Relaxed structures: LaTaO4

Shear strain was applied to LaTaO4 between [001] and [100]. The strain is the decrease of the right angle between them, in hundredths of a radian. Only the atoms relaxed in the strained cells.

LaTaO4 (Cmc21), relaxed in HSE06 (VASP):
{"group": "Cmc2_1", "cell": {"a": 3.941, "b": 14.799, "c": 5.63}, "sites": [["La", "4a", 0, 0.1738, 0.0118], ["O", "4a", 0, 0.0878, 0.4292], ["O", "4a", 0, 0.3018, 0.7562], ["O", "4a", 0, 0.3368, 0.2304], ["O", "4a", 0, 0.4706, 0.6233], ["Ta", "4a", 0, 0.4152, 0.9631]]}

LaTaO4 (Cmc21), +0.75% shear strain between [001] and [100], relaxed in HSE06 (VASP):
{"group": "Cc", "cell": {"a": 3.941, "b": 14.802, "c": 5.63, "beta": 90.43}, "sites": [["La", "4a", 0.4994, 0.3261, 0.5118], ["O", "4a", 0.0001, 0.3018, 0.7562], ["O", "4a", 0.0001, 0.0878, 0.4292], ["O", "4a", 0.0006, 0.3368, 0.2303], ["O", "4a", 0.499, 0.0294, 0.1234], ["Ta", "4a", 0.0008, 0.4152, 0.9631]]}

LaTaO4 (Cmc21), +0.75% shear strain between [001] and [100], relaxed in PBEsol (VASP):
{"group": "Cc", "cell": {"a": 3.945, "b": 14.676, "c": 5.599, "beta": 90.43}, "sites": [["La", "4a", 0.4995, 0.3271, 0.5123], ["O", "4a", 0.0001, 0.3003, 0.7551], ["O", "4a", 0.0002, 0.0878, 0.4303], ["O", "4a", 0.0004, 0.335, 0.233], ["O", "4a", 0.4988, 0.0311, 0.1202], ["Ta", "4a", 0.0011, 0.4144, 0.963]]}

LaTaO4 (Cmc21), +0.75% shear strain between [001] and [100], relaxed in r2SCAN (VASP):
{"group": "Cc", "cell": {"a": 3.956, "b": 14.733, "c": 5.646, "beta": 90.43}, "sites": [["La", "4a", 0.4995, 0.3282, 0.5107], ["O", "4a", 0, 0.3009, 0.7568], ["O", "4a", 0.0001, 0.0869, 0.4309], ["O", "4a", 0.0005, 0.3365, 0.2314], ["O", "4a", 0.4989, 0.0308, 0.1208], ["Ta", "4a", 0.001, 0.4148, 0.9634]]}

LaTaO4 (Cmc21), +1.5% shear strain between [001] and [100], relaxed in HSE06 (VASP):
{"group": "Cc", "cell": {"a": 3.941, "b": 14.802, "c": 5.63, "beta": 90.86}, "sites": [["La", "4a", 0.4986, 0.3261, 0.512], ["O", "4a", 0.0002, 0.3018, 0.7563], ["O", "4a", 0.0003, 0.0877, 0.4291], ["O", "4a", 0.0012, 0.3368, 0.2302], ["O", "4a", 0.4981, 0.0294, 0.1233], ["Ta", "4a", 0.0016, 0.4153, 0.963]]}

LaTaO4 (Cmc21), +1.5% shear strain between [001] and [100], relaxed in PBEsol (VASP):
{"group": "Cc", "cell": {"a": 3.945, "b": 14.676, "c": 5.599, "beta": 90.86}, "sites": [["La", "4a", 0.4989, 0.3271, 0.5124], ["O", "4a", 0.0003, 0.3003, 0.7551], ["O", "4a", 0.0003, 0.0878, 0.4303], ["O", "4a", 0.0008, 0.335, 0.233], ["O", "4a", 0.4975, 0.0311, 0.1202], ["Ta", "4a", 0.0021, 0.4144, 0.963]]}

LaTaO4 (Cmc21), +1.5% shear strain between [001] and [100], relaxed in r2SCAN (VASP):
{"group": "Cc", "cell": {"a": 3.956, "b": 14.733, "c": 5.646, "beta": 90.86}, "sites": [["La", "4a", 0.4987, 0.3281, 0.5109], ["O", "4a", 0.0001, 0.3009, 0.7568], ["O", "4a", 0.0003, 0.0869, 0.4309], ["O", "4a", 0.0009, 0.3365, 0.2313], ["O", "4a", 0.498, 0.0308, 0.1208], ["Ta", "4a", 0.002, 0.4148, 0.9634]]}

LaTaO4 (Cmc21), +2.25% shear strain between [001] and [100], relaxed in HSE06 (VASP):
{"group": "Cc", "cell": {"a": 3.941, "b": 14.802, "c": 5.631, "beta": 91.29}, "sites": [["La", "4a", 0.4978, 0.326, 0.5121], ["O", "4a", 0.0003, 0.3018, 0.7563], ["O", "4a", 0.0005, 0.0877, 0.4291], ["O", "4a", 0.0018, 0.3367, 0.2301], ["O", "4a", 0.4972, 0.0294, 0.1233], ["Ta", "4a", 0.0024, 0.4153, 0.963]]}

LaTaO4 (Cmc21), +2.25% shear strain between [001] and [100], relaxed in PBEsol (VASP):
{"group": "Cc", "cell": {"a": 3.945, "b": 14.676, "c": 5.6, "beta": 91.29}, "sites": [["La", "4a", 0.4983, 0.3271, 0.5125], ["O", "4a", 0.0005, 0.3003, 0.7552], ["O", "4a", 0.0005, 0.0878, 0.4303], ["O", "4a", 0.0013, 0.335, 0.2329], ["O", "4a", 0.4963, 0.0311, 0.1202], ["Ta", "4a", 0.0032, 0.4144, 0.963]]}

LaTaO4 (Cmc21), +2.25% shear strain between [001] and [100], relaxed in r2SCAN (VASP):
{"group": "Cc", "cell": {"a": 3.956, "b": 14.733, "c": 5.646, "beta": 91.29}, "sites": [["La", "4a", 0.4984, 0.3282, 0.5109], ["O", "4a", 0.0001, 0.3009, 0.7569], ["O", "4a", 0.0003, 0.0868, 0.4309], ["O", "4a", 0.0014, 0.3365, 0.2312], ["O", "4a", 0.4967, 0.0308, 0.1207], ["Ta", "4a", 0.0029, 0.4148, 0.9633]]}
